Relaxed structures: Sr

In pure Sr, a fraction x of the Sr atoms was replaced by Ca. Every composition used one cell of 8 atoms, and the atoms and the lattice relaxed.

Sr (Fm-3m), relaxed in LDA (SIESTA):
{"group": "Fm-3m", "cell": {"a": 5.679}, "sites": [["Sr", "4a", 0, 0, 0]]}

Sr3Ca5 (I4/mmm), relaxed in LDA (SIESTA):
{"group": "I4/mmm", "cell": {"a": 7.725, "c": 10.929}, "sites": [["Ca", "2a", 0, 0, 0], ["Ca", "8f", 0.25, 0.25, 0.25], ["Sr", "2b", 0, 0, 0.5], ["Sr", "4c", 0, 0.5, 0]]}

Ca (Fm-3m), relaxed in r2SCAN+D3(BJ) (GPAW):
{"group": "Fm-3m", "cell": {"a": 5.525}, "sites": [["Ca", "4a", 0, 0, 0]]}
